Monoclinic Cu2GaAlTe2Se2 from first principles

This crystal was modelled from Cu2GaAlS2Se2 (C2) by replacing S by Te.

The geometry is from r2SCAN (VASP, 520 eV cutoff) under symmetry constraints. Single-point runs followed with the hybrid HSE06 (VASP). Values from PBEsol (VASP) follow a separate relaxation.

Computing times, on virtual CPUs of a shared Intel Xeon server
Method | k-points | One run
r2SCAN (VASP) | 5×5×6 | not given
r2SCAN (GPAW) | 5×5×6 | 4.3 min on 8 CPUs
PBEsol (VASP) | 5×5×6 | not given
SCAN (VASP) | 5×5×6 | not given
mBEEF (VASP) | 5×5×6 | not given
HSE06 (VASP) | 6×6×6 | not given
One run is the wall time to compute the 8-atom cell from scratch, at fixed geometry with those k-points, plus any analysis of its bands, orbitals and charges, which differs between methods. HSE06 (VASP) takes its exact exchange from every second k-point along each axis.

Spin-orbit coupling is left out of the properties listed below, though the crystal holds Te.

The crystal is monoclinic (C2). Its primitive cell in extended XYZ format, in Å:
8
Lattice="4.1276 -5.7576 0.0011 4.1276 5.7576 0.0011 -4.1181 0 4.123" pbc="T T T"
Al 2.069 2.912 2.063
Te 0.043 -1.296 1.999
Te 4.095 -1.296 2.126
Cu 4.128 -5.453 0.001
Cu 2.069 -2.848 2.063
Ga 4.128 0.214 0.001
Se 2.076 1.601 0.015
Se 2.061 1.601 4.11

At 0 K, the machine-learned potential MACE-MPA-0+D3(BJ) finds no imaginary vibration in a supercell of 64 atoms.

Property | r2SCAN | HSE06 | PBEsol
Band gap (eV) | 0.86 | 1.51 | 0.41
Formation energy (eV/atom) | −0.505 | n/a | −0.376
Volume per atom (Å³) | 24.50 | n/a | 24.10
Harmonic-mean electron mass (m_e) | 0.119 | n/a | 0.065
Harmonic-mean hole mass (m_e) | 0.26 | n/a | 0.17

In r2SCAN the gap is direct; the valence edge is mainly Cu d and Te p. The hybrid DD-RSH-CAM in the program VASP has no result, as it needs a permittivity, and no sound one was reached.